AuAlAsBr (Cc)

This crystal was built from CuAlAsBr (Cc; itself made from CuGaSe2 by substitution) by replacing Cu by Au.

The geometry is from PBEsol (our DFT code, 420 eV cutoff) under symmetry constraints. Single-point runs followed with the hybrid HSE03 (our DFT code) and SCAN (GPAW). Values from the machine-learned potential PET-MAD-S 1.6 follow a separate relaxation.

Computing times, on virtual CPUs of a shared Intel Xeon (Granite Rapids) server
Method | k-points | One run
PBEsol (our DFT code) | 5×5×4 | 2 min on 1 CPU
SCAN (GPAW) | 5×5×4 | not given
HSE03 (our DFT code) | 3×3×3 | 7.6 min on 1 CPU
PET-MAD-S 1.6 | n/a | under 1 s on 1 CPU
One run is the wall time to compute the 8-atom cell from scratch, at fixed geometry with those k-points, plus any analysis of its bands, orbitals and charges, which differs between methods.

An atom moved by 1.4 Å as the cell relaxed, so its bonds may not be those that it was built with. The cell's proportions changed by 58% as it relaxed. The formation energy's elemental references include the Br2 molecule.

{"space_group": "Cc (No. 9)", "abc_angstrom": [9.514, 9.119, 6.444], "angles": [90, 127.18, 90], "sites": [["Al", "4a", 0.0532, 0.6346, 0.1633], ["Au", "4a", 0.2465, 0.0084, 0.9743], ["As", "4a", 0.2824, 0.2001, 0.7412], ["Br", "4a", 0.1679, 0.398, 0.1211]]}

Property | Method and value
Band gap (eV) | PBEsol gives 1.37, HSE03 gives 1.92, SCAN gives 1.70
Formation energy (eV/atom) | PBEsol gives −0.359, PET-MAD-S 1.6 gives −0.463
Volume per atom (Å³) | PBEsol gives 27.84, PET-MAD-S 1.6 gives 29.21
Mean static permittivity | PBEsol gives 10.1
Bulk modulus (GPa) | PBEsol gives 15, PET-MAD-S 1.6 gives 16
Harmonic-mean electron mass (m_e) | PBEsol gives 0.314
Harmonic-mean hole mass (m_e) | PBEsol gives 0.47

In PBEsol the gap is direct. Local-orbital PBE in the program CP2K disagrees on the harmonic-mean electron mass, giving 0.599 m_e.

At 0 K, PBEsol finds no imaginary vibration at the zone centre.